Relaxed structures: Sc3In2N5

In Sc3In2N5, a fraction x of the In atoms was replaced by Al. Every composition used one cell of 10 atoms with 2 of these sites, and the atoms and the lattice relaxed.

Sc3AlInN5 (Imm2), relaxed in PBEsol (VASP):
{"group": "Imm2", "cell": {"a": 3.126, "b": 4.477, "c": 15.665}, "sites": [["Al", "2a", 0, 0, 0.3985], ["In", "2a", 0, 0, 0.5984], ["N", "2b", 0, 0.5, 0.2057], ["N", "2b", 0, 0.5, 0.4009], ["N", "2b", 0, 0.5, 0.6007], ["N", "2b", 0, 0.5, 0.8058], ["N", "2b", 0, 0.5, 0.9854], ["Sc", "2a", 0, 0, 0.2038], ["Sc", "2a", 0, 0, 0.8037], ["Sc", "2a", 0, 0, 0.9972]]}

Sc3Al2N5 (Immm), relaxed in PBEsol (VASP):
{"group": "Immm", "cell": {"a": 3.046, "b": 4.387, "c": 15.221}, "sites": [["Al", "4i", 0, 0, 0.4014], ["N", "2d", 0, 0.5, 0], ["N", "4j", 0, 0.5, 0.1918], ["N", "4j", 0, 0.5, 0.3995], ["Sc", "2a", 0, 0, 0], ["Sc", "4i", 0, 0, 0.1999]]}
